Relaxed structures: PdAgCuO4

In PdAgCuO4, every O atom was replaced by S or Se. Each began in the structure of PdAgCuO4, and the atoms and the lattice relaxed within its symmetry.

PdAgCuO4 (Imma), relaxed in PBEsol (GPAW):
{"group": "Imma", "cell": {"a": 5.596, "b": 6.161, "c": 9.547}, "sites": [["Ag", "4e", 0, 0.25, 0.6654], ["Cu", "4c", 0.25, 0.25, 0.25], ["O", "8h", 0, 0.046, 0.2089], ["O", "8i", 0.2306, 0.25, 0.9969], ["Pd", "4a", 0, 0, 0]]}

PdAgCuO4 (Imma), relaxed in BEEF-vdW (VASP):
{"group": "Imma", "cell": {"a": 5.763, "b": 6.263, "c": 9.768}, "sites": [["Ag", "4e", 0, 0.25, 0.6633], ["Cu", "4c", 0.25, 0.25, 0.25], ["O", "8h", 0, 0.0486, 0.2088], ["O", "8i", 0.2269, 0.25, 0.997], ["Pd", "4a", 0, 0, 0]]}

PdAgCuS4 (Imma), relaxed in PBEsol (GPAW):
{"group": "Imma", "cell": {"a": 6.732, "b": 7.061, "c": 10.654}, "sites": [["Ag", "4e", 0, 0.25, 0.6522], ["Cu", "4c", 0.25, 0.25, 0.25], ["Pd", "4a", 0, 0, 0], ["S", "8h", 0, 0.0335, 0.2218], ["S", "8i", 0.2365, 0.25, 0.0082]]}

PdAgCuS4 (Imma), relaxed in BEEF-vdW (VASP):
{"group": "Imma", "cell": {"a": 6.786, "b": 7.204, "c": 11.232}, "sites": [["Ag", "4e", 0, 0.25, 0.6617], ["Cu", "4c", 0.25, 0.25, 0.25], ["Pd", "4a", 0, 0, 0], ["S", "8h", 0, 0.0392, 0.2144], ["S", "8i", 0.2381, 0.25, 0.9996]]}

PdAgCuSe4 (Imma), relaxed in PBEsol (GPAW):
{"group": "Imma", "cell": {"a": 7.116, "b": 7.468, "c": 10.986}, "sites": [["Ag", "4e", 0, 0.25, 0.6443], ["Cu", "4c", 0.25, 0.25, 0.25], ["Pd", "4a", 0, 0, 0], ["Se", "8h", 0, 0.0293, 0.2267], ["Se", "8i", 0.2342, 0.25, 0.0148]]}

PdAgCuSe4 (Imma), relaxed in BEEF-vdW (VASP):
{"group": "Imma", "cell": {"a": 7.128, "b": 7.586, "c": 11.806}, "sites": [["Ag", "4e", 0, 0.25, 0.6564], ["Cu", "4c", 0.25, 0.25, 0.25], ["Pd", "4a", 0, 0, 0], ["Se", "8h", 0, 0.0334, 0.2158], ["Se", "8i", 0.2409, 0.25, 0.0065]]}
